Computed properties of MgAl2N2 (R-3m)

This crystal was built from MgIn2N2 (R-3m) by replacing In by Al.

The geometry is from PBE (VASP, 520 eV cutoff) under symmetry constraints. Values from the machine-learned potential MACE-MPA-0 follow a separate relaxation.

Computing times, on virtual CPUs of a shared server
Method | k-points | One run
PBE (VASP) | 12×12×12 | 2.8 min on 1 CPU
MACE-MPA-0 | n/a | under 1 s on 1 CPU
One run is the wall time to compute the 5-atom cell from scratch, at fixed geometry with those k-points, plus any analysis of its bands, orbitals and charges, which differs between methods.

In PBE, the valence edge lies off the points of symmetry and was only roughly located, which at times puts the hole mass 10% or more off.

Property | Method and value
Band gap (eV) | PBE gives 0.72
Formation energy (eV/atom) | PBE gives −0.943, MACE-MPA-0 gives −0.957
Volume per atom (Å³) | PBE gives 11.47, MACE-MPA-0 gives 11.24
Bulk modulus (GPa) | MACE-MPA-0 gives 157
Harmonic-mean electron mass (m_e) | PBE gives 0.316
Harmonic-mean hole mass (m_e) | PBE gives 0.73

In PBE the gap is indirect; the valence edge is mainly Al p, Al s and N p; the conduction edge is mainly Al p, N p and N s.

At 0 K, MACE-MPA-0 finds no imaginary vibration in a supercell of 80 atoms.

The crystal is trigonal (R-3m). Its primitive cell in extended XYZ format, in Å:
5
Lattice="1.5141 2.6225 0 -1.5141 2.6225 0 0 -1.7483 7.2207" pbc="T T T"
N 0 0 5.814
N 0 3.497 1.407
Mg 0 0 0
Al 0 1.748 2.296
Al 0 1.748 4.924

Mg has 6 N at 2.24 Å; Al has 3 N at 1.96 Å.